Crystal record: Hf5ZrN6 (C2/m)

The starting structure is that of HfN (Fm-3m), with 1/6 of the Hf replaced by Zr in one ordered arrangement.

VASP relaxed the cell in PBEsol, with PBE PAW potentials (N, Zr_sv, Hf_pv), a 520 eV cutoff, Gaussian smearing of 0.1 eV. A copy was also relaxed with the machine-learned potential PET-OMAD-S.

Computing times, on virtual CPUs of a shared server
Method | k-points | One run
PBEsol (VASP) | 7×7×6 | 4.5 min on 2 CPUs
PET-OMAD-S | n/a | under 1 s on 1 CPU
One run is the wall time to compute the 12-atom cell from scratch, at fixed geometry with those k-points, plus any analysis of its bands, orbitals and charges, which differs between methods.

The density of states is a broadened average over interpolated bands, and can be 20% or more from the value at the Fermi level itself.

Monoclinic, C2/m (No. 12), with a = 5.513 Å, b = 9.554 Å, c = 5.510 Å, β = 109.5°
N 8j (0.246, 0.331, 0.246), 4i (0.255, 0, 0.247)
Zr 2c (0, 0, 1/2)
Hf 4g (0, 0.166, 0), 2b (0, 1/2, 0), 4h (0, 0.334, 1/2)

Property | PBEsol | PET-OMAD-S
Formation energy (eV/atom) | −1.982 | −1.948
Volume per atom (Å³) | 11.40 | 11.43
Bulk modulus (GPa) | n/a | 261
Density of states within 0.4 eV of E_F (states/eV per atom) | 0.30 | n/a

It has no band gap in PBEsol, and the states at the Fermi level are mainly Hf d.

At 0 K, PET-OMAD-S finds no imaginary vibration at the zone centre.